Relaxed structures: Nb3Si2

In Nb3Si2, one Nb atom in 18 (6-fold site) was replaced by Ti, Hf or Ta. All runs used one cell of 30 atoms, in which the atoms and the lattice relaxed.

Nb3Si2 (P4/mbm), relaxed in HSE12s:
{"group": "P4/mbm", "cell": {"a": 6.687, "c": 3.498}, "sites": [["Nb", "2a", 0, 0, 0], ["Nb", "4h", 0.1719, 0.6719, 0.5], ["Si", "4g", 0.1276, 0.3724, 0]]}

Ti substituting for Nb (6-fold site) in Nb3Si2 (P4/mbm), 1 in 18, relaxed in r2SCAN:
{"group": "Amm2", "cell": {"a": 10.499, "b": 9.516, "c": 9.512}, "sites": [["Nb", "2a", 0, 0, 0.3275], ["Nb", "4c", 0.3329, 0, 0.3281], ["Nb", "4c", 0.3336, 0, 0.672], ["Nb", "4d", 0, 0.1711, 0.001], ["Nb", "4e", 0.5, 0.25, 0.25], ["Nb", "8f", 0.1665, 0.2499, 0.2502], ["Nb", "8f", 0.333, 0.1718, 0.9994], ["Si", "2b", 0.5, 0, 0.1271], ["Si", "2b", 0.5, 0, 0.8731], ["Si", "4c", 0.1647, 0, 0.871], ["Si", "4c", 0.1673, 0, 0.1264], ["Si", "4e", 0.5, 0.1272, 0.4999], ["Si", "8f", 0.1653, 0.1264, 0.5015], ["Ti", "2a", 0, 0, 0.671]]}

Ti substituting for Nb (6-fold site) in Nb3Si2 (P4/mbm), 1 in 18, relaxed in PBEsol:
{"group": "Amm2", "cell": {"a": 10.403, "b": 9.478, "c": 9.473}, "sites": [["Nb", "2a", 0, 0, 0.328], ["Nb", "4c", 0.3328, 0, 0.3287], ["Nb", "4c", 0.3335, 0, 0.6714], ["Nb", "4d", 0, 0.1706, 0.0011], ["Nb", "4e", 0.5, 0.25, 0.25], ["Nb", "8f", 0.1665, 0.2498, 0.2503], ["Nb", "8f", 0.3329, 0.1712, 0.9993], ["Si", "2b", 0.5, 0, 0.1277], ["Si", "2b", 0.5, 0, 0.8724], ["Si", "4c", 0.1646, 0, 0.8702], ["Si", "4c", 0.1673, 0, 0.127], ["Si", "4e", 0.5, 0.1278, 0.4999], ["Si", "8f", 0.1652, 0.127, 0.5016], ["Ti", "2a", 0, 0, 0.6706]]}

Ti substituting for Nb (6-fold site) in Nb3Si2 (P4/mbm), 1 in 18, relaxed in HSE06:
{"group": "Amm2", "cell": {"a": 10.477, "b": 9.47, "c": 9.468}, "sites": [["Nb", "2a", 0, 0, 0.3272], ["Nb", "4c", 0.333, 0, 0.3279], ["Nb", "4c", 0.3338, 0, 0.6723], ["Nb", "4d", 0, 0.1711, 0.001], ["Nb", "4e", 0.5, 0.25, 0.7501], ["Nb", "8f", 0.1664, 0.25, 0.2503], ["Nb", "8f", 0.333, 0.172, 0.9993], ["Si", "2b", 0.5, 0, 0.1276], ["Si", "2b", 0.5, 0, 0.8727], ["Si", "4c", 0.1647, 0, 0.8704], ["Si", "4c", 0.1674, 0, 0.1269], ["Si", "4e", 0.5, 0.1277, 0.4999], ["Si", "8f", 0.1653, 0.1269, 0.5015], ["Ti", "2a", 0, 0, 0.6712]]}

Ti substituting for Nb (6-fold site) in Nb3Si2 (P4/mbm), 1 in 18, relaxed in HSE12s:
{"group": "Amm2", "cell": {"a": 10.468, "b": 9.456, "c": 9.454}, "sites": [["Nb", "2a", 0, 0, 0.3271], ["Nb", "4c", 0.333, 0, 0.3278], ["Nb", "4c", 0.3338, 0, 0.6723], ["Nb", "4d", 0, 0.1712, 0.001], ["Nb", "4e", 0.5, 0.25, 0.7501], ["Nb", "8f", 0.1664, 0.25, 0.7502], ["Nb", "8f", 0.333, 0.1721, 0.9993], ["Si", "2b", 0.5, 0, 0.1275], ["Si", "2b", 0.5, 0, 0.8729], ["Si", "4c", 0.1647, 0, 0.8706], ["Si", "4c", 0.1674, 0, 0.1267], ["Si", "4e", 0.5, 0.1276, 0.4999], ["Si", "8f", 0.1653, 0.1267, 0.5015], ["Ti", "2a", 0, 0, 0.6712]]}

Hf substituting for Nb (6-fold site) in Nb3Si2 (P4/mbm), 1 in 18, relaxed in r2SCAN:
{"group": "Amm2", "cell": {"a": 10.558, "b": 9.515, "c": 9.546}, "sites": [["Hf", "2a", 0, 0, 0.6732], ["Nb", "2a", 0, 0, 0.3273], ["Nb", "4c", 0.3338, 0, 0.327], ["Nb", "4c", 0.3346, 0, 0.6717], ["Nb", "4d", 0, 0.1706, 0.0009], ["Nb", "4e", 0.5, 0.2499, 0.7501], ["Nb", "8f", 0.1691, 0.2497, 0.2498], ["Nb", "8f", 0.3345, 0.1713, 0.0001], ["Si", "2b", 0.5, 0, 0.1272], ["Si", "2b", 0.5, 0, 0.8729], ["Si", "4c", 0.1673, 0, 0.1272], ["Si", "4c", 0.1694, 0, 0.8748], ["Si", "4e", 0.5, 0.127, 0.4996], ["Si", "8f", 0.1681, 0.1277, 0.4992]]}

Hf substituting for Nb (6-fold site) in Nb3Si2 (P4/mbm), 1 in 18, relaxed in PBEsol:
{"group": "Amm2", "cell": {"a": 10.464, "b": 9.475, "c": 9.506}, "sites": [["Hf", "2a", 0, 0, 0.673], ["Nb", "2a", 0, 0, 0.328], ["Nb", "4c", 0.3337, 0, 0.3276], ["Nb", "4c", 0.3345, 0, 0.6711], ["Nb", "4d", 0, 0.1702, 0.0008], ["Nb", "4e", 0.5, 0.2499, 0.7501], ["Nb", "8f", 0.1691, 0.2497, 0.2498], ["Nb", "8f", 0.3344, 0.1709, 0.0002], ["Si", "2b", 0.5, 0, 0.1278], ["Si", "2b", 0.5, 0, 0.8722], ["Si", "4c", 0.1672, 0, 0.1278], ["Si", "4c", 0.1696, 0, 0.8741], ["Si", "4e", 0.5, 0.1277, 0.4996], ["Si", "8f", 0.168, 0.1284, 0.4992]]}

Hf substituting for Nb (6-fold site) in Nb3Si2 (P4/mbm), 1 in 18, relaxed in HSE06:
{"group": "Amm2", "cell": {"a": 10.538, "b": 9.471, "c": 9.506}, "sites": [["Hf", "2a", 0, 0, 0.6732], ["Nb", "2a", 0, 0, 0.3271], ["Nb", "4c", 0.334, 0, 0.3267], ["Nb", "4c", 0.3347, 0, 0.6721], ["Nb", "4d", 0, 0.1707, 0.001], ["Nb", "4e", 0.5, 0.2499, 0.7502], ["Nb", "8f", 0.1694, 0.2496, 0.2499], ["Nb", "8f", 0.3347, 0.1714, 0], ["Si", "2b", 0.5, 0, 0.1276], ["Si", "2b", 0.5, 0, 0.8725], ["Si", "4c", 0.1674, 0, 0.1278], ["Si", "4c", 0.1697, 0, 0.8746], ["Si", "4e", 0.5, 0.1275, 0.4996], ["Si", "8f", 0.1683, 0.1284, 0.4991]]}

Hf substituting for Nb (6-fold site) in Nb3Si2 (P4/mbm), 1 in 18, relaxed in HSE12s:
{"group": "Amm2", "cell": {"a": 10.531, "b": 9.457, "c": 9.492}, "sites": [["Hf", "2a", 0, 0, 0.6732], ["Nb", "2a", 0, 0, 0.3269], ["Nb", "4c", 0.334, 0, 0.3267], ["Nb", "4c", 0.3347, 0, 0.6721], ["Nb", "4d", 0, 0.1708, 0.0009], ["Nb", "4e", 0.5, 0.2499, 0.7502], ["Nb", "8f", 0.1695, 0.2496, 0.2499], ["Nb", "8f", 0.3347, 0.1715, 0.0001], ["Si", "2b", 0.5, 0, 0.1275], ["Si", "2b", 0.5, 0, 0.8726], ["Si", "4c", 0.1674, 0, 0.1276], ["Si", "4c", 0.1698, 0, 0.8748], ["Si", "4e", 0.5, 0.1274, 0.4996], ["Si", "8f", 0.1684, 0.1282, 0.4991]]}

Ta substituting for Nb (6-fold site) in Nb3Si2 (P4/mbm), 1 in 18, relaxed in r2SCAN:
{"group": "Amm2", "cell": {"a": 10.526, "b": 9.51, "c": 9.513}, "sites": [["Nb", "2a", 0, 0, 0.3289], ["Nb", "4c", 0.3332, 0, 0.3284], ["Nb", "4c", 0.3335, 0, 0.6716], ["Nb", "4d", 0, 0.1711, 0.0002], ["Nb", "4e", 0.5, 0.25, 0.75], ["Nb", "8f", 0.1661, 0.2495, 0.7498], ["Nb", "8f", 0.3332, 0.1715, 0.9998], ["Si", "2b", 0.5, 0, 0.1273], ["Si", "2b", 0.5, 0, 0.8727], ["Si", "4c", 0.1667, 0, 0.1274], ["Si", "4c", 0.1668, 0, 0.8727], ["Si", "4e", 0.5, 0.1274, 0.4999], ["Si", "8f", 0.1666, 0.1273, 0.5], ["Ta", "2a", 0, 0, 0.6719]]}

Ta substituting for Nb (6-fold site) in Nb3Si2 (P4/mbm), 1 in 18, relaxed in PBEsol:
{"group": "Amm2", "cell": {"a": 10.429, "b": 9.473, "c": 9.477}, "sites": [["Nb", "2a", 0, 0, 0.3296], ["Nb", "4c", 0.3332, 0, 0.329], ["Nb", "4c", 0.3336, 0, 0.6709], ["Nb", "4d", 0, 0.1704, 0.0002], ["Nb", "4e", 0.5, 0.25, 0.75], ["Nb", "8f", 0.1662, 0.2496, 0.7498], ["Nb", "8f", 0.3332, 0.1709, 0.9999], ["Si", "2b", 0.5, 0, 0.1279], ["Si", "2b", 0.5, 0, 0.8721], ["Si", "4c", 0.1667, 0, 0.1281], ["Si", "4c", 0.167, 0, 0.8722], ["Si", "4e", 0.5, 0.128, 0.4999], ["Si", "8f", 0.1667, 0.128, 0.4999], ["Ta", "2a", 0, 0, 0.6714]]}

Ta substituting for Nb (6-fold site) in Nb3Si2 (P4/mbm), 1 in 18, relaxed in HSE06:
{"group": "Amm2", "cell": {"a": 10.507, "b": 9.465, "c": 9.47}, "sites": [["Nb", "2a", 0, 0, 0.3286], ["Nb", "4c", 0.3333, 0, 0.3281], ["Nb", "4c", 0.3336, 0, 0.6718], ["Nb", "4d", 0, 0.1713, 0.0003], ["Nb", "4e", 0.5, 0.2499, 0.7501], ["Nb", "8f", 0.1662, 0.2496, 0.7498], ["Nb", "8f", 0.3333, 0.1717, 0.9999], ["Si", "2b", 0.5, 0, 0.1277], ["Si", "2b", 0.5, 0, 0.8722], ["Si", "4c", 0.1667, 0, 0.128], ["Si", "4c", 0.167, 0, 0.8724], ["Si", "4e", 0.5, 0.1279, 0.4999], ["Si", "8f", 0.1668, 0.1279, 0.4998], ["Ta", "2a", 0, 0, 0.6721]]}

Ta substituting for Nb (6-fold site) in Nb3Si2 (P4/mbm), 1 in 18, relaxed in HSE12s:
{"group": "Amm2", "cell": {"a": 10.497, "b": 9.451, "c": 9.457}, "sites": [["Nb", "2a", 0, 0, 0.3286], ["Nb", "4c", 0.3333, 0, 0.3281], ["Nb", "4c", 0.3336, 0, 0.6719], ["Nb", "4d", 0, 0.1714, 0.0003], ["Nb", "4e", 0.5, 0.25, 0.7501], ["Nb", "8f", 0.1663, 0.2496, 0.7498], ["Nb", "8f", 0.3333, 0.1717, 0.9999], ["Si", "2b", 0.5, 0, 0.1276], ["Si", "2b", 0.5, 0, 0.8724], ["Si", "4c", 0.1667, 0, 0.1278], ["Si", "4c", 0.167, 0, 0.8726], ["Si", "4e", 0.5, 0.1277, 0.4999], ["Si", "8f", 0.1668, 0.1277, 0.4998], ["Ta", "2a", 0, 0, 0.6721]]}
